Relaxed structures: TaIrO4

The amount of Sb in TaIrO4 was varied, by putting it in place of one Ta atom in cells of 48 and 24 atoms. In each cell the atoms and the lattice relaxed.

TaIrO4 (Pmn21), relaxed in r2SCAN:
{"group": "Pmn2_1", "cell": {"a": 3.118, "b": 9.258, "c": 4.708}, "sites": [["Ir", "2a", 0, 0.1162, 0.9999], ["O", "2a", 0, 0.2736, 0.3194], ["O", "2a", 0, 0.4762, 0.6926], ["O", "2a", 0, 0.7726, 0.3111], ["O", "2a", 0, 0.9895, 0.6628], ["Ta", "2a", 0, 0.637, 0.0143]]}

TaIrO4 (Pmn21), relaxed in r2SCAN+D3(BJ):
{"group": "Pmn2_1", "cell": {"a": 3.113, "b": 9.23, "c": 4.694}, "sites": [["Ir", "2a", 0, 0.1162, 0.9998], ["O", "2a", 0, 0.2732, 0.3192], ["O", "2a", 0, 0.4766, 0.6924], ["O", "2a", 0, 0.7725, 0.3122], ["O", "2a", 0, 0.9897, 0.6625], ["Ta", "2a", 0, 0.6368, 0.0139]]}

Sb substituting for Ta in TaIrO4 (Pmn21), 12.5% Sb, relaxed in r2SCAN:
48
Lattice="6.3225 -0.0174 4.6926 -6.3225 -0.0174 4.6926 0 -9.2951 0.0344" pbc="T T T"
O 0 -0.38 1.335
O 0 -5.08 1.552
Ta -1.565 -5.961 2.331
Ta 1.565 -5.961 2.331
Ir -1.594 -1.076 2.359
Ir 1.594 -1.076 2.359
O -3.166 -6.755 3.26
O 0 -6.799 3.297
O 3.166 -6.755 3.26
O 0 -2.094 3.25
O -3.15 -2.037 3.288
O 3.15 -2.037 3.288
O -4.554 -4.411 3.741
O 4.554 -4.411 3.741
O -4.734 -9.066 3.835
O 4.734 -9.066 3.835
O -1.521 -4.438 3.797
O 1.521 -4.438 3.797
O -1.56 -9.073 3.878
O 1.56 -9.073 3.878
Ta -3.144 -3.393 4.62
Ta 0 -3.379 4.643
Ta 3.144 -3.393 4.62
Ir -3.16 -8.229 4.746
Ir 3.16 -8.229 4.746
Ir 0 -8.217 4.762
O -1.529 -2.605 5.587
O 1.529 -2.605 5.587
O -4.452 -2.513 5.638
O 4.452 -2.513 5.638
O -4.75 -7.295 5.656
O -1.59 -7.257 5.674
O 1.59 -7.257 5.674
O 4.75 -7.295 5.656
O -3.172 -4.991 6.136
O 3.172 -4.991 6.136
O 0 -4.936 6.179
O -3.17 -0.179 6.222
O 0 -0.242 6.167
O 3.17 -0.179 6.222
Ta -1.592 -5.925 7.032
Ta 1.592 -5.925 7.032
Ir -1.591 -1.092 7.035
Ir 1.591 -1.092 7.035
O 0 -2.048 7.828
O 0 -6.686 7.988
Ir 0 -8.249 9.413
Sb 0 -3.248 9.376

Sb substituting for Ta in TaIrO4 (Pmn21), 12.5% Sb, relaxed in PBEsol:
48
Lattice="6.2972 -0.0142 4.6753 -6.2972 -0.0142 4.6753 0 -9.2459 0.0281" pbc="T T T"
O 0 -0.36 1.354
O 0 -5.034 1.518
Ta -1.567 -5.923 2.316
Ta 1.567 -5.923 2.316
Ir -1.589 -1.07 2.355
Ir 1.589 -1.07 2.355
O -3.15 -6.747 3.247
O 3.15 -6.747 3.247
O 0 -2.066 3.22
O 0 -6.774 3.279
O -3.144 -2.013 3.26
O 3.144 -2.013 3.26
O -4.553 -4.387 3.732
O 4.553 -4.387 3.732
O -4.717 -9.037 3.832
O 4.717 -9.037 3.832
O -1.517 -4.407 3.778
O 1.517 -4.407 3.778
O -1.556 -9.04 3.872
O 1.556 -9.04 3.872
Ta -3.127 -3.381 4.612
Ta 0 -3.365 4.631
Ta 3.127 -3.381 4.612
Ir -3.149 -8.181 4.719
Ir 0 -8.167 4.733
Ir 3.149 -8.181 4.719
O -4.734 -7.263 5.607
O 4.734 -7.263 5.607
O -1.585 -7.224 5.623
O 1.585 -7.224 5.623
O -1.523 -2.552 5.568
O 1.523 -2.552 5.568
O -4.426 -2.477 5.63
O 4.426 -2.477 5.63
O -3.161 -4.949 6.101
O 0 -4.888 6.146
O 3.161 -4.949 6.101
O -3.157 -0.158 6.215
O 0 -0.218 6.155
O 3.157 -0.158 6.215
Ta -1.577 -5.89 7.003
Ta 1.577 -5.89 7.003
Ir -1.584 -1.081 7.007
Ir 1.584 -1.081 7.007
O 0 -2.041 7.765
O 0 -6.687 7.965
Ir 0 -8.203 9.371
Sb 0 -3.242 9.352

Sb substituting for Ta in TaIrO4 (Pmn21), 12.5% Sb, relaxed in r2SCAN+D3(BJ):
48
Lattice="6.3139 -0.0164 4.6819 -6.3139 -0.0164 4.6819 0 -9.2597 0.0325" pbc="T T T"
O 0 -0.365 1.345
O 0 -5.054 1.54
Ta -1.563 -5.936 2.322
Ta 1.563 -5.936 2.322
Ir -1.593 -1.072 2.355
Ir 1.593 -1.072 2.355
O -3.162 -6.732 3.247
O 3.162 -6.732 3.247
O 0 -2.09 3.235
O 0 -6.776 3.282
O -3.146 -2.034 3.272
O 3.146 -2.034 3.272
O -4.563 -4.395 3.739
O 4.563 -4.395 3.739
O -4.728 -9.046 3.837
O 4.728 -9.046 3.837
O -1.52 -4.424 3.787
O 1.52 -4.424 3.787
O -1.557 -9.05 3.878
O 1.557 -9.05 3.878
Ta -3.14 -3.383 4.609
Ta 0 -3.367 4.634
Ta 3.14 -3.383 4.609
Ir -3.155 -8.196 4.732
Ir 3.155 -8.196 4.732
Ir 0 -8.185 4.75
O -4.743 -7.261 5.633
O 4.743 -7.261 5.633
O -1.528 -2.587 5.568
O 1.528 -2.587 5.568
O -4.441 -2.495 5.622
O 4.441 -2.495 5.622
O -1.588 -7.224 5.653
O 1.588 -7.224 5.653
O -3.166 -4.963 6.121
O 3.166 -4.963 6.121
O 0 -4.911 6.162
O -3.166 -0.164 6.22
O 0 -0.23 6.163
O 3.166 -0.164 6.22
Ta -1.588 -5.9 7.015
Ta 1.588 -5.9 7.015
Ir -1.588 -1.089 7.017
Ir 1.588 -1.089 7.017
O 0 -2.059 7.793
O 0 -6.666 7.965
Ir 0 -8.217 9.388
Sb 0 -3.23 9.362

Sb substituting for Ta in TaIrO4 (Pmn21), 25% Sb, relaxed in r2SCAN:
24
Lattice="3.1872 -0.0374 4.6408 -3.1872 -0.0374 4.6408 0 -9.4411 0.0733" pbc="T T T"
Ir 0 -8.347 0.087
O 0 -0.272 1.415
O 0 -5.28 1.492
Ta -1.583 -6.04 2.36
Ta 1.583 -6.04 2.36
O 0 -2.106 3.144
O 0 -6.935 3.313
O -1.413 -4.53 3.685
O 1.413 -4.53 3.685
O -1.577 -9.213 3.856
O 1.577 -9.213 3.856
Ta 0 -3.43 4.541
Ir 0 -8.382 4.749
O -1.596 -7.457 5.638
O 1.596 -7.457 5.638
O -1.404 -2.567 5.551
O 1.404 -2.567 5.551
O 0 -5.124 6.154
O 0 -0.204 6.159
Ir -1.583 -1.109 6.964
Ir 1.583 -1.109 6.964
O 0 -1.973 7.866
O 0 -6.895 7.966
Sb 0 -3.411 9.262

Sb substituting for Ta in TaIrO4 (Pmn21), 25% Sb, relaxed in PBEsol:
24
Lattice="3.1787 -0.0322 4.6246 -3.1787 -0.0322 4.6246 0 -9.3987 0.0627" pbc="T T T"
Ir 0 -8.31 0.073
O 0 -0.273 1.408
O 0 -5.24 1.471
Ta -1.58 -6.012 2.342
Ta 1.58 -6.012 2.342
O 0 -2.081 3.129
O 0 -6.91 3.289
O -1.417 -4.508 3.674
O 1.417 -4.508 3.674
O -1.573 -9.167 3.832
O 1.573 -9.167 3.832
Ta 0 -3.415 4.537
Ir 0 -8.337 4.721
O -1.394 -2.539 5.546
O 1.394 -2.539 5.546
O -1.595 -7.426 5.594
O 1.595 -7.426 5.594
O 0 -5.091 6.12
O 0 -0.191 6.141
Ir -1.58 -1.097 6.94
Ir 1.58 -1.097 6.94
O 0 -1.943 7.832
O 0 -6.868 7.932
Sb 0 -3.401 9.232

Sb substituting for Ta in TaIrO4 (Pmn21), 25% Sb, relaxed in r2SCAN+D3(BJ):
24
Lattice="3.1837 -0.0331 4.6196 -3.1837 -0.0331 4.6196 0 -9.4214 0.0643" pbc="T T T"
Ir 0 -8.328 0.077
O 0 -0.277 1.403
O 0 -5.265 1.468
Ta -1.58 -6.022 2.342
Ta 1.58 -6.022 2.342
O 0 -2.097 3.137
O 0 -6.912 3.292
O -1.413 -4.516 3.66
O 1.413 -4.516 3.66
O -1.575 -9.185 3.825
O 1.575 -9.185 3.825
Ta 0 -3.428 4.53
Ir 0 -8.36 4.72
O -1.405 -2.566 5.534
O 1.405 -2.566 5.534
O -1.594 -7.439 5.606
O 1.594 -7.439 5.606
O 0 -5.101 6.109
O 0 -0.205 6.126
Ir -1.582 -1.102 6.933
Ir 1.582 -1.102 6.933
O 0 -1.955 7.837
O 0 -6.867 7.924
Sb 0 -3.399 9.219
